Relaxed structures: Hf3Ti2S4Se6

Sheets with different numbers of layers were taken from layered Hf3Ti2S4Se6, stacked as in the bulk. Each sheet stands free in vacuum, and its atoms and in-plane lattice relaxed.

Hf3Ti2S4Se6 (Cm), relaxed in rVV10:
{"group": "Cm", "cell": {"a": 22.586, "b": 3.664, "c": 8.721, "beta": 103.96}, "sites": [["Hf", "2a", 0.0973, 0.5, 0.8066], ["Hf", "2a", 0.2012, 0, 0.5984], ["Hf", "2a", 0.4037, 0, 0.2042], ["S", "2a", 0.0163, 0.5, 0.2035], ["S", "2a", 0.1092, 0, 0.0142], ["S", "2a", 0.3888, 0.5, 0.9926], ["S", "2a", 0.4144, 0.5, 0.4147], ["Se", "2a", 0.0794, 0, 0.5712], ["Se", "2a", 0.1854, 0.5, 0.3688], ["Se", "2a", 0.2191, 0.5, 0.8313], ["Se", "2a", 0.2828, 0, 0.1821], ["Se", "2a", 0.3217, 0, 0.6189], ["Se", "2a", 0.4772, 0, 0.7848], ["Ti", "2a", 0.3043, 0.5, 0.4013], ["Ti", "2a", 0.4992, 0.5, 0.0073]]}

A sheet of Hf3Ti2S4Se6 (Cm), 1 layer, relaxed in r2SCAN+D3(BJ):
15
Lattice="3.6313 0 0 -1.8156 15.6945 0 0 0 16.2539" pbc="T T F"
Se 0 4.199 6.545
Se 1.816 0.913 6.552
Se 1.816 7.434 6.636
Se 0 10.451 6.624
S 1.816 13.632 6.743
Hf 1.816 3.041 8.121
Ti 1.816 15.627 8.123
Hf 0 6.307 8.194
Ti 1.816 9.491 8.184
Hf 0 12.596 8.185
S 0 1.961 9.49
S 0 14.737 9.503
S 1.816 11.505 9.572
Se 0 8.492 9.699
Se 1.816 5.169 9.76

A sheet of Hf3Ti2S4Se6 (Cm), 1 layer, relaxed in rVV10:
15
Lattice="3.665 0 0 -1.8325 15.8466 0 0 0 16.2539" pbc="T T F"
Se 1.833 0.922 6.515
Se 0 4.245 6.511
Se 1.833 7.512 6.612
Se 0 10.55 6.601
S 1.833 13.763 6.725
Hf 1.833 3.064 8.117
Ti 1.833 15.775 8.125
Hf 0 6.368 8.198
Ti 1.833 9.587 8.2
Hf 0 12.72 8.188
S 0 1.981 9.501
S 0 14.884 9.516
S 1.833 11.619 9.594
Se 0 8.571 9.736
Se 1.833 5.213 9.791

A sheet of Hf3Ti2S4Se6 (Cm), 2 layers, relaxed in r2SCAN+D3(BJ):
30
Lattice="3.6276 0 0 -1.8138 15.6815 0 0 0 22.2858" pbc="T T F"
Se 0 4.168 6.51
Se 1.814 0.891 6.585
Se 1.814 7.451 6.574
Se 0 10.471 6.624
S 1.814 13.627 6.79
Hf 1.814 3.042 8.111
Hf 0 6.304 8.112
Ti 1.814 9.488 8.174
Hf 0 12.587 8.22
Ti 1.814 15.622 8.179
S 0 1.987 9.507
S 1.814 11.471 9.594
S 0 14.726 9.553
Se 1.814 5.195 9.698
Se 0 8.459 9.657
Se 0 10.379 12.602
Se 1.814 13.636 12.605
Se 1.814 1.176 12.669
Se 0 4.189 12.65
S 1.814 7.394 12.749
Ti 1.814 9.379 14.145
Hf 0 0.068 14.239
Ti 1.814 3.24 14.203
Hf 0 6.351 14.193
Hf 0 12.49 14.192
S 0 8.477 15.525
S 1.814 11.393 15.545
S 1.814 5.264 15.58
Se 0 2.254 15.735
Se 0 14.619 15.816

A sheet of Hf3Ti2S4Se6 (Cm), 2 layers, relaxed in rVV10:
30
Lattice="3.6642 0 0 -1.8321 15.8461 0 0 0 22.2858" pbc="T T F"
Se 0 4.211 6.475
Se 1.832 7.536 6.541
Se 1.832 0.899 6.555
Se 0 10.58 6.595
S 1.832 13.774 6.772
Hf 1.832 3.068 8.109
Hf 0 6.371 8.103
Ti 1.832 9.595 8.184
Hf 0 12.722 8.215
Ti 1.832 15.786 8.191
S 0 2.01 9.525
S 1.832 11.594 9.612
S 0 14.881 9.573
Se 1.832 5.25 9.723
Se 0 8.545 9.686
Se 1.832 1.191 12.638
Se 0 4.232 12.626
Se 0 10.487 12.573
Se 1.832 13.779 12.575
S 1.832 7.47 12.735
Hf 0 0.068 14.24
Ti 1.832 3.276 14.211
Hf 0 6.419 14.203
Ti 1.832 9.473 14.153
Hf 0 12.617 14.198
S 0 8.568 15.545
S 1.832 5.317 15.602
S 1.832 11.513 15.563
Se 0 2.273 15.768
Se 0 14.771 15.847
